Computed properties of Y5InSe4 (I4/m)

The starting structure is a calculated one from the Alexandria database (agm006126765).

How was it computed?
r2SCAN: meta-GGA DFT (our DFT code), gave the structure
PBEsol: plane-wave DFT (our DFT code), relaxed for itself
PET-OMat-S: machine-learned potential, relaxed for itself

Computing times, on virtual CPUs of a shared AMD EPYC server
Method | k-points | One run
r2SCAN (our DFT code) | 6×6×6 | 61 s on 1 CPU
r2SCAN (VASP) | 6×6×6 | not given
PBEsol (our DFT code) | 6×6×6 | 38 s on 1 CPU
MS-B86bl (VASP) | 6×6×6 | not given
r2SCAN+D3(BJ)-ATM (our DFT code) | 6×6×6 | 36 s on 1 CPU
HSE06 (our DFT code) | 6×6×6 | 49 s on 8 CPUs
PET-OMat-S | n/a | under 1 s on 1 CPU
One run is the wall time to compute the 10-atom cell from scratch, at fixed geometry with those k-points, plus any analysis of its bands, orbitals and charges, which differs between methods.

The density of states is a broadened average over interpolated bands, and can be 20% or more from the value at the Fermi level itself.

Where are the atoms?
The crystal is tetragonal, I4/m (No. 87), with a = 9.286 Å, c = 5.859 Å. Its sites are Se 8h (0.302, 0.100, 0); Y 2a (0, 0, 0), 8h (0.198, 0.400, 0); In 2b (0, 0, 1/2).

What does the calculation predict?
Formation energy (eV/atom): r2SCAN gives −1.766, PBEsol gives −1.587, PET-OMat-S gives −1.512
Volume per atom (Å³): r2SCAN gives 25.26, PBEsol gives 24.21, PET-OMat-S gives 25.39
Bulk modulus (GPa): PBEsol gives 76, PET-OMat-S gives 65
Density of states at E_F (states/eV per atom): r2SCAN gives 0.35, PBEsol gives 0.37
Shear modulus (GPa): PBEsol gives 42, PET-OMat-S gives 33
Debye temperature from elasticity (K): PBEsol gives 301, PET-OMat-S gives 271
Highest phonon at Γ (cm⁻¹): PBEsol gives 216, PET-OMat-S gives 203

It has no band gap in r2SCAN, and the states at the Fermi level are mainly Y d. It has none in HSE06 either.

What is known of its stability?
At 0 K, PBEsol finds no imaginary vibration at the zone centre.